Relaxed structures: Ge2S2SeTe

In Ge2S2SeTe, a fraction x of the Ge atoms was replaced by Sn. Every composition used one cell of 12 atoms with 4 of these sites, and the atoms and the lattice relaxed.

SnGe3S4Se2Te2 (Cm), unstable to distortion according to a learned potential, relaxed in rev-vdW-DF2 (VASP):
{"group": "Cm", "cell": {"a": 12.459, "b": 6.996, "c": 9.03, "beta": 133.42}, "sites": [["Ge", "2a", 0.1631, 0.5, 0.325], ["Ge", "4b", 0.39, 0.2533, 0.8128], ["S", "2a", 0.2075, 0.5, 0.6627], ["S", "2a", 0.2113, 0, 0.6729], ["S", "4b", 0.4689, 0.2347, 0.1759], ["Se", "4b", 0.3761, 0.2578, 0.5148], ["Sn", "2a", 0.1591, 0, 0.3318], ["Te", "2a", 0.1425, 0, 0.9967], ["Te", "2a", 0.1465, 0.5, 0.0041]]}

SnGeS2SeTe (P1), relaxed in rev-vdW-DF2 (VASP):
12
Lattice="-7.1726 0.0585 0.0248 -3.607 0.0534 6.2145 3.5327 6.701 0.0423" pbc="T T T"
Se -5.47 3.329 1.524
Se -1.763 3.391 1.531
Te 0.231 6.603 1.901
Te -3.963 6.737 1.925
S -7.376 2.357 4.668
S -3.48 2.408 4.675
S -1.924 5.615 4.722
S -5.289 5.452 4.783
Sn -5.417 1.34 5.897
Ge -9.035 1.387 6.159
Ge -3.632 4.538 6.218
Sn -7.219 4.587 6.182

Sn3GeS4Se2Te2 (Cm), relaxed in rev-vdW-DF2 (VASP):
{"group": "Cm", "cell": {"a": 12.482, "b": 7.307, "c": 9.166, "beta": 131.82}, "sites": [["Ge", "2a", 0.1598, 0, 0.8099], ["S", "2a", 0.4568, 0.5, 0.1599], ["S", "2a", 0.4713, 0, 0.1949], ["S", "4b", 0.2056, 0.2281, 0.6608], ["Se", "2a", 0.3798, 0, 0.5039], ["Se", "2a", 0.3885, 0.5, 0.5184], ["Sn", "2a", 0.1805, 0.5, 0.8091], ["Sn", "4b", 0.4216, 0.2512, 0.3319], ["Te", "4b", 0.1044, 0.2985, 0.0093]]}
